Relaxed structures: MgPb2SSe2

In MgPb2SSe2, every Mg atom was replaced by Be or Sn. Each began in the structure of MgPb2SSe2, and the atoms and the lattice relaxed within its symmetry.

MgPb2SSe2 (P-3m1), relaxed in r2SCAN (our DFT code):
{"group": "P-3m1", "cell": {"a": 4.142, "c": 10.312}, "sites": [["Mg", "1b", 0, 0, 0.5], ["Pb", "2d", "1/3", "2/3", 0.8301], ["S", "1a", 0, 0, 0], ["Se", "2d", "1/3", "2/3", 0.3579]]}

MgPb2SSe2 (P-3m1), relaxed in PBEsol (our DFT code):
{"group": "P-3m1", "cell": {"a": 4.111, "c": 10.176}, "sites": [["Mg", "1b", 0, 0, 0.5], ["Pb", "2d", "1/3", "2/3", 0.8308], ["S", "1a", 0, 0, 0], ["Se", "2d", "1/3", "2/3", 0.3574]]}

MgPb2SSe2 (P-3m1), relaxed in MS1 (VASP):
{"group": "P-3m1", "cell": {"a": 4.146, "c": 10.296}, "sites": [["Mg", "1b", 0, 0, 0.5], ["Pb", "2d", "1/3", "2/3", 0.83], ["S", "1a", 0, 0, 0], ["Se", "2d", "1/3", "2/3", 0.3581]]}

MgPb2SSe2 (P-3m1), relaxed in LAK (VASP):
{"group": "P-3m1", "cell": {"a": 4.207, "c": 10.497}, "sites": [["Mg", "1b", 0, 0, 0.5], ["Pb", "2d", "1/3", "2/3", 0.8289], ["S", "1a", 0, 0, 0], ["Se", "2d", "1/3", "2/3", 0.3606]]}

MgPb2SSe2 (P-3m1), relaxed in optB88-vdW (SIESTA):
{"group": "P-3m1", "cell": {"a": 4.184, "c": 10.417}, "sites": [["Mg", "1b", 0, 0, 0.5], ["Pb", "2d", "1/3", "2/3", 0.83], ["S", "1a", 0, 0, 0], ["Se", "2d", "1/3", "2/3", 0.3592]]}

BePb2SSe2 (P-3m1), unstable to distortion according to a learned potential, relaxed in PBEsol (our DFT code):
{"group": "P-3m1", "cell": {"a": 3.897, "c": 10.205}, "sites": [["Be", "1b", 0, 0, 0.5], ["Pb", "2d", "1/3", "2/3", 0.8216], ["S", "1a", 0, 0, 0], ["Se", "2d", "1/3", "2/3", 0.3794]]}

BePb2SSe2 (P-3m1), unstable to distortion according to a learned potential, relaxed in MS1 (VASP):
{"group": "P-3m1", "cell": {"a": 3.949, "c": 10.254}, "sites": [["Be", "1b", 0, 0, 0.5], ["Pb", "2d", "1/3", "2/3", 0.8214], ["S", "1a", 0, 0, 0], ["Se", "2d", "1/3", "2/3", 0.3784]]}

BePb2SSe2 (P-3m1), unstable to distortion according to a learned potential, relaxed in LAK (VASP):
{"group": "P-3m1", "cell": {"a": 4.042, "c": 10.435}, "sites": [["Be", "1b", 0, 0, 0.5], ["Pb", "2d", "1/3", "2/3", 0.8219], ["S", "1a", 0, 0, 0], ["Se", "2d", "1/3", "2/3", 0.3775]]}

SnPb2SSe2 (P-3m1), relaxed in MS1 (VASP):
{"group": "P-3m1", "cell": {"a": 4.283, "c": 10.487}, "sites": [["Pb", "2d", "1/3", "2/3", 0.8384], ["S", "1a", 0, 0, 0], ["Se", "2d", "1/3", "2/3", 0.336], ["Sn", "1b", 0, 0, 0.5]]}

SnPb2SSe2 (P-3m1), relaxed in LAK (VASP):
{"group": "P-3m1", "cell": {"a": 4.384, "c": 10.758}, "sites": [["Pb", "2d", "1/3", "2/3", 0.8394], ["S", "1a", 0, 0, 0], ["Se", "2d", "1/3", "2/3", 0.3351], ["Sn", "1b", 0, 0, 0.5]]}

SnPb2SSe2 (P-3m1), relaxed in optB88-vdW (SIESTA):
{"group": "P-3m1", "cell": {"a": 4.339, "c": 10.637}, "sites": [["Pb", "2d", "1/3", "2/3", 0.8395], ["S", "1a", 0, 0, 0], ["Se", "2d", "1/3", "2/3", 0.3348], ["Sn", "1b", 0, 0, 0.5]]}
